Relaxed structures: ThSbTe

One point defect at a time was put into ThSbTe: Sb vacancy; Th vacancy; Te-on-Th antisite. The perfect cell has 24 atoms. Its lattice was held, and the atoms relaxed.

A neutral Sb vacancy in ThSbTe (P4/nmm), 24-atom cell, relaxed in r2SCAN:
{"group": "I-4m2", "cell": {"a": 8.902, "c": 18.343}, "sites": [["Sb", "2b", 0, 0, 0.5], ["Sb", "4f", 0, 0.5, 0.5002], ["Sb", "8g", 0.2323, 0.2323, 0], ["Te", "8i", 0, 0.248, 0.1843], ["Te", "8i", 0, 0.2498, 0.6847], ["Th", "8i", 0, 0.2488, 0.3719], ["Th", "8i", 0, 0.2534, 0.8673]]}

A neutral Sb vacancy in ThSbTe (P4/nmm), 24-atom cell, relaxed in PBEsol:
{"group": "I-4m2", "cell": {"a": 8.753, "c": 18.109}, "sites": [["Sb", "2a", 0, 0, 0], ["Sb", "4f", 0, 0.5, 0.5], ["Sb", "8g", 0.2364, 0.2364, 0.5], ["Te", "8i", 0, 0.2482, 0.683], ["Te", "8i", 0, 0.2493, 0.1844], ["Th", "8i", 0, 0.2492, 0.8679], ["Th", "8i", 0, 0.2536, 0.366]]}

A neutral Th vacancy in ThSbTe (P4/nmm), 24-atom cell, relaxed in r2SCAN:
{"group": "I4mm", "cell": {"a": 8.902, "c": 18.343}, "sites": [["Sb", "8d", 0, 0.2469, 0.7489], ["Sb", "8d", 0, 0.2529, 0.2513], ["Te", "2a", 0, 0, 0.4346], ["Te", "2a", 0, 0, 0.9331], ["Te", "4b", 0, 0.5, 0.4361], ["Te", "8c", 0.2462, 0.2462, 0.065], ["Th", "2a", 0, 0, 0.1136], ["Th", "4b", 0, 0.5, 0.1162], ["Th", "8c", 0.2494, 0.2494, 0.3843]]}

A neutral Th vacancy in ThSbTe (P4/nmm), 24-atom cell, relaxed in PBEsol:
{"group": "I4mm", "cell": {"a": 8.753, "c": 18.109}, "sites": [["Sb", "8d", 0, 0.2466, 0.7485], ["Sb", "8d", 0, 0.2517, 0.2509], ["Te", "2a", 0, 0, 0.4346], ["Te", "2a", 0, 0, 0.933], ["Te", "4b", 0, 0.5, 0.4349], ["Te", "8c", 0.2493, 0.2493, 0.0661], ["Th", "2a", 0, 0, 0.1127], ["Th", "4b", 0, 0.5, 0.1148], ["Th", "8c", 0.2493, 0.2493, 0.3856]]}

A neutral Te-on-Th antisite in ThSbTe (P4/nmm), 24-atom cell, relaxed in r2SCAN:
{"group": "I4mm", "cell": {"a": 8.902, "c": 18.343}, "sites": [["Sb", "8d", 0, 0.246, 0.249], ["Sb", "8d", 0, 0.2668, 0.7497], ["Te", "2a", 0, 0, 0.4339], ["Te", "2a", 0, 0, 0.6529], ["Te", "2a", 0, 0, 0.9291], ["Te", "4b", 0, 0.5, 0.4329], ["Te", "8c", 0.2442, 0.2442, 0.0628], ["Th", "2a", 0, 0, 0.1111], ["Th", "4b", 0, 0.5, 0.1144], ["Th", "8c", 0.2483, 0.2483, 0.383]]}

A neutral Te-on-Th antisite in ThSbTe (P4/nmm), 24-atom cell, relaxed in PBEsol:
{"group": "I4mm", "cell": {"a": 8.753, "c": 18.109}, "sites": [["Sb", "8d", 0, 0.247, 0.2495], ["Sb", "8d", 0, 0.2616, 0.7489], ["Te", "2a", 0, 0, 0.4354], ["Te", "2a", 0, 0, 0.6413], ["Te", "2a", 0, 0, 0.9308], ["Te", "4b", 0, 0.5, 0.4323], ["Te", "8c", 0.2463, 0.2463, 0.0641], ["Th", "2a", 0, 0, 0.1119], ["Th", "4b", 0, 0.5, 0.1137], ["Th", "8c", 0.2499, 0.2499, 0.3846]]}
